Relaxed structures: ZrRhPdAg

In ZrRhPdAg, every Zr atom was replaced by Ti, Hf or Ta. Each began in the structure of ZrRhPdAg, and the atoms and the lattice relaxed within its symmetry.

ZrRhPdAg (Pmmm), relaxed in optPBE-vdW (VASP):
{"group": "Pmmm", "cell": {"a": 3.767, "b": 4.097, "c": 4.342}, "sites": [["Ag", "1g", 0, 0.5, 0.5], ["Pd", "1d", 0.5, 0, 0.5], ["Rh", "1f", 0.5, 0.5, 0], ["Zr", "1a", 0, 0, 0]]}

ZrRhPdAg (Pmmm), relaxed in HSE12 (our DFT code):
{"group": "Pmmm", "cell": {"a": 3.683, "b": 4.04, "c": 4.341}, "sites": [["Ag", "1g", 0, 0.5, 0.5], ["Pd", "1d", 0.5, 0, 0.5], ["Rh", "1f", 0.5, 0.5, 0], ["Zr", "1a", 0, 0, 0]]}

TiRhPdAg (Pmmm), relaxed in PBEsol (our DFT code):
{"group": "Pmmm", "cell": {"a": 3.644, "b": 3.907, "c": 4.129}, "sites": [["Ag", "1g", 0, 0.5, 0.5], ["Pd", "1d", 0.5, 0, 0.5], ["Rh", "1f", 0.5, 0.5, 0], ["Ti", "1a", 0, 0, 0]]}

TiRhPdAg (Pmmm), relaxed in optPBE-vdW (VASP):
{"group": "Pmmm", "cell": {"a": 3.682, "b": 3.982, "c": 4.223}, "sites": [["Ag", "1g", 0, 0.5, 0.5], ["Pd", "1d", 0.5, 0, 0.5], ["Rh", "1f", 0.5, 0.5, 0], ["Ti", "1a", 0, 0, 0]]}

TiRhPdAg (Pmmm), relaxed in HSE06 (our DFT code):
{"group": "Pmmm", "cell": {"a": 3.595, "b": 3.952, "c": 4.206}, "sites": [["Ag", "1g", 0, 0.5, 0.5], ["Pd", "1d", 0.5, 0, 0.5], ["Rh", "1f", 0.5, 0.5, 0], ["Ti", "1a", 0, 0, 0]]}

TiRhPdAg (Pmmm), relaxed in HSE12 (our DFT code):
{"group": "Pmmm", "cell": {"a": 3.576, "b": 3.95, "c": 4.213}, "sites": [["Ag", "1g", 0, 0.5, 0.5], ["Pd", "1d", 0.5, 0, 0.5], ["Rh", "1f", 0.5, 0.5, 0], ["Ti", "1a", 0, 0, 0]]}

HfRhPdAg (Pmmm), relaxed in PBEsol (our DFT code):
{"group": "Pmmm", "cell": {"a": 3.709, "b": 4.012, "c": 4.228}, "sites": [["Ag", "1g", 0, 0.5, 0.5], ["Hf", "1a", 0, 0, 0], ["Pd", "1d", 0.5, 0, 0.5], ["Rh", "1f", 0.5, 0.5, 0]]}

HfRhPdAg (Pmmm), relaxed in optPBE-vdW (VASP):
{"group": "Pmmm", "cell": {"a": 3.743, "b": 4.083, "c": 4.32}, "sites": [["Ag", "1g", 0, 0.5, 0.5], ["Hf", "1a", 0, 0, 0], ["Pd", "1d", 0.5, 0, 0.5], ["Rh", "1f", 0.5, 0.5, 0]]}

HfRhPdAg (Pmmm), relaxed in HSE06 (our DFT code):
{"group": "Pmmm", "cell": {"a": 3.688, "b": 4.036, "c": 4.319}, "sites": [["Ag", "1g", 0, 0.5, 0.5], ["Hf", "1a", 0, 0, 0], ["Pd", "1d", 0.5, 0, 0.5], ["Rh", "1f", 0.5, 0.5, 0]]}

HfRhPdAg (Pmmm), relaxed in HSE12 (our DFT code):
{"group": "Pmmm", "cell": {"a": 3.678, "b": 4.033, "c": 4.323}, "sites": [["Ag", "1g", 0, 0.5, 0.5], ["Hf", "1a", 0, 0, 0], ["Pd", "1d", 0.5, 0, 0.5], ["Rh", "1f", 0.5, 0.5, 0]]}

TaRhPdAg (Pmmm), unstable to distortion according to a learned potential, relaxed in PBEsol (our DFT code):
{"group": "Pmmm", "cell": {"a": 3.673, "b": 3.927, "c": 4.236}, "sites": [["Ag", "1g", 0, 0.5, 0.5], ["Pd", "1d", 0.5, 0, 0.5], ["Rh", "1f", 0.5, 0.5, 0], ["Ta", "1a", 0, 0, 0]]}

TaRhPdAg (Pmmm), unstable to distortion according to a learned potential, relaxed in optPBE-vdW (VASP):
{"group": "Pmmm", "cell": {"a": 3.693, "b": 4.001, "c": 4.35}, "sites": [["Ag", "1g", 0, 0.5, 0.5], ["Pd", "1d", 0.5, 0, 0.5], ["Rh", "1f", 0.5, 0.5, 0], ["Ta", "1a", 0, 0, 0]]}

TaRhPdAg (Pmmm), unstable to distortion according to a learned potential, relaxed in HSE06 (our DFT code):
{"group": "Pmmm", "cell": {"a": 3.632, "b": 3.958, "c": 4.318}, "sites": [["Ag", "1g", 0, 0.5, 0.5], ["Pd", "1d", 0.5, 0, 0.5], ["Rh", "1f", 0.5, 0.5, 0], ["Ta", "1a", 0, 0, 0]]}

TaRhPdAg (Pmmm), unstable to distortion according to a learned potential, relaxed in HSE12 (our DFT code):
{"group": "Pmmm", "cell": {"a": 3.609, "b": 3.964, "c": 4.326}, "sites": [["Ag", "1g", 0, 0.5, 0.5], ["Pd", "1d", 0.5, 0, 0.5], ["Rh", "1f", 0.5, 0.5, 0], ["Ta", "1a", 0, 0, 0]]}

TiRhPdAg (Pmmm), held on the lattice of ZrRhPdAg, relaxed in r2SCAN (our DFT code):
{"group": "Pmmm", "cell": {"a": 3.725, "b": 4.058, "c": 4.303}, "sites": [["Ag", "1g", 0, 0.5, 0.5], ["Pd", "1d", 0.5, 0, 0.5], ["Rh", "1f", 0.5, 0.5, 0], ["Ti", "1a", 0, 0, 0]]}

TiRhPdAg (Pmmm), held on the lattice of ZrRhPdAg, relaxed in PBEsol (our DFT code):
{"group": "Pmmm", "cell": {"a": 3.722, "b": 4.022, "c": 4.246}, "sites": [["Ag", "1g", 0, 0.5, 0.5], ["Pd", "1d", 0.5, 0, 0.5], ["Rh", "1f", 0.5, 0.5, 0], ["Ti", "1a", 0, 0, 0]]}

TiRhPdAg (Pmmm), held on the lattice of ZrRhPdAg, relaxed in optPBE-vdW (VASP):
{"group": "Pmmm", "cell": {"a": 3.766, "b": 4.097, "c": 4.342}, "sites": [["Ag", "1g", 0, 0.5, 0.5], ["Pd", "1d", 0.5, 0, 0.5], ["Rh", "1f", 0.5, 0.5, 0], ["Ti", "1a", 0, 0, 0]]}

TiRhPdAg (Pmmm), held on the lattice of ZrRhPdAg, relaxed in HSE06 (our DFT code):
{"group": "Pmmm", "cell": {"a": 3.695, "b": 4.043, "c": 4.336}, "sites": [["Ag", "1g", 0, 0.5, 0.5], ["Pd", "1d", 0.5, 0, 0.5], ["Rh", "1f", 0.5, 0.5, 0], ["Ti", "1a", 0, 0, 0]]}

TiRhPdAg (Pmmm), held on the lattice of ZrRhPdAg, relaxed in HSE12 (our DFT code):
{"group": "Pmmm", "cell": {"a": 3.683, "b": 4.04, "c": 4.341}, "sites": [["Ag", "1g", 0, 0.5, 0.5], ["Pd", "1d", 0.5, 0, 0.5], ["Rh", "1f", 0.5, 0.5, 0], ["Ti", "1a", 0, 0, 0]]}
